Relaxed structures: MgZnO2

The Mg and Zn atoms of MgZnO2 were arranged in different patterns on the sites that they share. All patterns used one cell of 16 atoms with 8 of these sites, and the atoms and the lattice relaxed.

MgZnO2 (P3m1), P3m1 order with 25% unlike pairs, relaxed in PBEsol (VASP):
{"group": "P3m1", "cell": {"a": 3.264, "c": 10.287}, "sites": [["Mg", "1a", 0, 0, 0.2468], ["Mg", "1c", "2/3", "1/3", 0.997], ["O", "1a", 0, 0, 0.4401], ["O", "1a", 0, 0, 0.9438], ["O", "1c", "2/3", "1/3", 0.1897], ["O", "1c", "2/3", "1/3", 0.6929], ["Zn", "1a", 0, 0, 0.7509], ["Zn", "1c", "2/3", "1/3", 0.4994]]}

MgZnO2 (P3m1), P3m1 order with 38% unlike pairs, relaxed in PBEsol (VASP):
{"group": "P3m1", "cell": {"a": 3.265, "c": 20.549}, "sites": [["Mg", "1a", 0, 0, 0.1275], ["Mg", "1a", 0, 0, 0.3769], ["Mg", "1c", "2/3", "1/3", 0.0024], ["Mg", "1c", "2/3", "1/3", 0.7527], ["O", "1a", 0, 0, 0.031], ["O", "1a", 0, 0, 0.2802], ["O", "1a", 0, 0, 0.5293], ["O", "1a", 0, 0, 0.7795], ["O", "1c", "2/3", "1/3", 0.154], ["O", "1c", "2/3", "1/3", 0.4038], ["O", "1c", "2/3", "1/3", 0.6559], ["O", "1c", "2/3", "1/3", 0.9057], ["Zn", "1a", 0, 0, 0.6262], ["Zn", "1a", 0, 0, 0.8759], ["Zn", "1c", "2/3", "1/3", 0.2503], ["Zn", "1c", "2/3", "1/3", 0.5003]]}

MgZnO2 (P3m1), P3m1 order with 12% unlike pairs, relaxed in PBEsol (VASP):
{"group": "P3m1", "cell": {"a": 3.263, "c": 20.591}, "sites": [["Mg", "1a", 0, 0, 0.1276], ["Mg", "1a", 0, 0, 0.3766], ["Mg", "1c", "2/3", "1/3", 0.0029], ["Mg", "1c", "2/3", "1/3", 0.2521], ["O", "1a", 0, 0, 0.0314], ["O", "1a", 0, 0, 0.2803], ["O", "1a", 0, 0, 0.5286], ["O", "1a", 0, 0, 0.7799], ["O", "1c", "2/3", "1/3", 0.1559], ["O", "1c", "2/3", "1/3", 0.4032], ["O", "1c", "2/3", "1/3", 0.6542], ["O", "1c", "2/3", "1/3", 0.9063], ["Zn", "1a", 0, 0, 0.6254], ["Zn", "1a", 0, 0, 0.8766], ["Zn", "1c", "2/3", "1/3", 0.4996], ["Zn", "1c", "2/3", "1/3", 0.751]]}
